Relaxed structures: VSe2

Sheets with different numbers of (0001) layers were taken from layered VSe2, stacked as in the bulk. Each sheet stands free in vacuum, and its atoms and in-plane lattice relaxed.

A sheet of VSe2 (P-3m1), 3 layers, spin-polarized, not the ground state, relaxed in PBE+D3(BJ) (GPAW):
9
Lattice="3.2952 0 0 -1.6476 2.8537 0 0 0 28.1077" pbc="T T F"
Se 1.648 0.951 6.469
V 0 0 8.066
Se 0 1.902 9.638
Se 1.648 0.951 12.476
V 0 0 14.054
Se 0 1.902 15.632
Se 1.648 0.951 18.47
V 0 0 20.041
Se 0 1.902 21.639
